Relaxed structures: Ti2CoNi2Si4

In Ti2CoNi2Si4, every Ni atom was replaced by Pd or Pt. Each began in the structure of Ti2CoNi2Si4, and the atoms and the lattice relaxed within its symmetry.

Ti2CoNi2Si4 (P-3m1), relaxed in r2SCAN (our DFT code):
{"group": "P-3m1", "cell": {"a": 3.869, "c": 9.572}, "sites": [["Co", "1a", 0, 0, 0], ["Ni", "2d", "1/3", "2/3", 0.3396], ["Si", "2d", "1/3", "2/3", 0.0793], ["Si", "2d", "1/3", "2/3", 0.5819], ["Ti", "2c", 0, 0, 0.2474]]}

Ti2CoNi2Si4 (P-3m1), relaxed in PBEsol (our DFT code):
{"group": "P-3m1", "cell": {"a": 3.87, "c": 9.468}, "sites": [["Co", "1a", 0, 0, 0], ["Ni", "2d", "1/3", "2/3", 0.3382], ["Si", "2d", "1/3", "2/3", 0.0792], ["Si", "2d", "1/3", "2/3", 0.5838], ["Ti", "2c", 0, 0, 0.2472]]}

Ti2CoNi2Si4 (P-3m1), relaxed in r2SCAN+rVV10 (our DFT code):
{"group": "P-3m1", "cell": {"a": 3.862, "c": 9.548}, "sites": [["Co", "1a", 0, 0, 0], ["Ni", "2d", "1/3", "2/3", 0.3393], ["Si", "2d", "1/3", "2/3", 0.0792], ["Si", "2d", "1/3", "2/3", 0.582], ["Ti", "2c", 0, 0, 0.2473]]}

Ti2CoNi2Si4 (P-3m1), relaxed in HSE06 (our DFT code):
{"group": "P-3m1", "cell": {"a": 3.844, "c": 9.632}, "sites": [["Co", "1a", 0, 0, 0], ["Ni", "2d", "1/3", "2/3", 0.3408], ["Si", "2d", "1/3", "2/3", 0.082], ["Si", "2d", "1/3", "2/3", 0.5801], ["Ti", "2c", 0, 0, 0.2472]]}

Ti2CoNi2Si4 (P-3m1), relaxed in LDA (SIESTA):
{"group": "P-3m1", "cell": {"a": 3.848, "c": 9.375}, "sites": [["Co", "1a", 0, 0, 0], ["Ni", "2d", "1/3", "2/3", 0.3372], ["Si", "2d", "1/3", "2/3", 0.0784], ["Si", "2d", "1/3", "2/3", 0.5836], ["Ti", "2c", 0, 0, 0.2472]]}

Ti2CoPd2Si4 (P-3m1), relaxed in PBEsol (our DFT code):
{"group": "P-3m1", "cell": {"a": 4.027, "c": 9.753}, "sites": [["Co", "1a", 0, 0, 0], ["Pd", "2d", "1/3", "2/3", 0.3342], ["Si", "2d", "1/3", "2/3", 0.0711], ["Si", "2d", "1/3", "2/3", 0.5866], ["Ti", "2c", 0, 0, 0.2379]]}

Ti2CoPd2Si4 (P-3m1), relaxed in r2SCAN+rVV10 (our DFT code):
{"group": "P-3m1", "cell": {"a": 4.017, "c": 9.858}, "sites": [["Co", "1a", 0, 0, 0], ["Pd", "2d", "1/3", "2/3", 0.3349], ["Si", "2d", "1/3", "2/3", 0.071], ["Si", "2d", "1/3", "2/3", 0.5839], ["Ti", "2c", 0, 0, 0.2371]]}

Ti2CoPd2Si4 (P-3m1), relaxed in LDA (SIESTA):
{"group": "P-3m1", "cell": {"a": 4.006, "c": 9.671}, "sites": [["Co", "1a", 0, 0, 0], ["Pd", "2d", "1/3", "2/3", 0.3326], ["Si", "2d", "1/3", "2/3", 0.0699], ["Si", "2d", "1/3", "2/3", 0.5864], ["Ti", "2c", 0, 0, 0.2377]]}

Ti2CoPt2Si4 (P-3m1), relaxed in PBEsol (our DFT code):
{"group": "P-3m1", "cell": {"a": 4.049, "c": 9.755}, "sites": [["Co", "1a", 0, 0, 0], ["Pt", "2d", "1/3", "2/3", 0.335], ["Si", "2d", "1/3", "2/3", 0.0705], ["Si", "2d", "1/3", "2/3", 0.5878], ["Ti", "2c", 0, 0, 0.238]]}

Ti2CoPt2Si4 (P-3m1), relaxed in r2SCAN+rVV10 (our DFT code):
{"group": "P-3m1", "cell": {"a": 4.044, "c": 9.823}, "sites": [["Co", "1a", 0, 0, 0], ["Pt", "2d", "1/3", "2/3", 0.3357], ["Si", "2d", "1/3", "2/3", 0.0703], ["Si", "2d", "1/3", "2/3", 0.5862], ["Ti", "2c", 0, 0, 0.2376]]}

Ti2CoPt2Si4 (P-3m1), relaxed in HSE06 (our DFT code):
{"group": "P-3m1", "cell": {"a": 4.041, "c": 9.81}, "sites": [["Co", "1a", 0, 0, 0], ["Pt", "2d", "1/3", "2/3", 0.3352], ["Si", "2d", "1/3", "2/3", 0.0716], ["Si", "2d", "1/3", "2/3", 0.5861], ["Ti", "2c", 0, 0, 0.237]]}

Ti2CoPt2Si4 (P-3m1), relaxed in LDA (SIESTA):
{"group": "P-3m1", "cell": {"a": 4.032, "c": 9.683}, "sites": [["Co", "1a", 0, 0, 0], ["Pt", "2d", "1/3", "2/3", 0.3334], ["Si", "2d", "1/3", "2/3", 0.0693], ["Si", "2d", "1/3", "2/3", 0.5878], ["Ti", "2c", 0, 0, 0.2375]]}

Ti2CoPd2Si4 (P-3m1), held on the lattice of Ti2CoNi2Si4, relaxed in r2SCAN (our DFT code):
{"group": "P-3m1", "cell": {"a": 3.868, "c": 9.576}, "sites": [["Co", "1a", 0, 0, 0], ["Pd", "2d", "1/3", "2/3", 0.3329], ["Si", "2d", "1/3", "2/3", 0.0682], ["Si", "2d", "1/3", "2/3", 0.5811], ["Ti", "2c", 0, 0, 0.2356]]}

Ti2CoPd2Si4 (P-3m1), held on the lattice of Ti2CoNi2Si4, relaxed in PBEsol (our DFT code):
{"group": "P-3m1", "cell": {"a": 3.87, "c": 9.468}, "sites": [["Co", "1a", 0, 0, 0], ["Pd", "2d", "1/3", "2/3", 0.3324], ["Si", "2d", "1/3", "2/3", 0.0685], ["Si", "2d", "1/3", "2/3", 0.5834], ["Ti", "2c", 0, 0, 0.2363]]}

Ti2CoPd2Si4 (P-3m1), held on the lattice of Ti2CoNi2Si4, relaxed in r2SCAN+rVV10 (our DFT code):
{"group": "P-3m1", "cell": {"a": 3.862, "c": 9.552}, "sites": [["Co", "1a", 0, 0, 0], ["Pd", "2d", "1/3", "2/3", 0.3327], ["Si", "2d", "1/3", "2/3", 0.068], ["Si", "2d", "1/3", "2/3", 0.5812], ["Ti", "2c", 0, 0, 0.2356]]}

Ti2CoPd2Si4 (P-3m1), held on the lattice of Ti2CoNi2Si4, relaxed in LDA (SIESTA):
{"group": "P-3m1", "cell": {"a": 3.848, "c": 9.375}, "sites": [["Co", "1a", 0, 0, 0], ["Pd", "2d", "1/3", "2/3", 0.3315], ["Si", "2d", "1/3", "2/3", 0.0676], ["Si", "2d", "1/3", "2/3", 0.5834], ["Ti", "2c", 0, 0, 0.2364]]}
